Computed properties of Pb2SnS2Se (Imm2)

The starting structure is that of PbS (Fm-3m), with 1/3 of the S replaced by Se and 1/3 of the Pb replaced by Sn in one ordered arrangement.

PBEsol: plane-wave DFT (GPAW), gave the structure
PET-MAD-S 1.6: machine-learned potential, relaxed for itself

Computing times, on virtual CPUs of a shared server
Method | k-points | One run
PBEsol (GPAW) | 6×6×6 | 3.7 min on 2 CPUs
rSCAN (VASP) | 6×6×6 | not given
PET-MAD-S 1.6 | n/a | under 1 s on 1 CPU
One run is the wall time to compute the 6-atom cell from scratch, at fixed geometry with those k-points, plus any analysis of its bands, orbitals and charges, which differs between methods.

A machine-learned potential finds that this structure, once disturbed, distorts and gains at least 5 meV per atom. The formation energy's elemental references include the S8 molecule.

The crystal is orthorhombic, Imm2 (No. 44), with a = 4.170 Å, b = 5.921 Å, c = 12.537 Å. Its sites are S 2b (0, 1/2, 0.0032), 2b (1/2, 0, 0.1681); Se 2b (0, 1/2, 0.3277); Sn 2a (0, 0, 0.6607); Pb 2a (0, 0, 0.0056), 2a (0, 0, 0.3348). Sn has 4 S at 2.87 to 2.96 and 2 Se at 2.96 Å; Pb has 4 S at 2.92 to 2.97 and 2 Se at 2.96 to 3.05 Å.

Property | Method and value
Formation energy (eV/atom) | PBEsol gives −0.507, PET-MAD-S 1.6 gives −0.597
Volume per atom (Å³) | PBEsol gives 25.80, PET-MAD-S 1.6 gives 27.03
Highest TO phonon at Γ (cm⁻¹) | PET-MAD-S 1.6 gives 201

It has no band gap in PBEsol.

The polar vibrations of monochalcogenides of Ge, Sn or Pb are sensitive to the pseudopotential, the basis and, with a narrow gap or none, the k-mesh. Under one functional, two programs can differ on them by tens of cm⁻¹, and even on whether the cell is stable, so a difference between methods needn't come from the functional. At 0 K, local-orbital LDA in the program CP2K finds it unstable, with imaginary vibration at the zone centre (down to 67i cm⁻¹).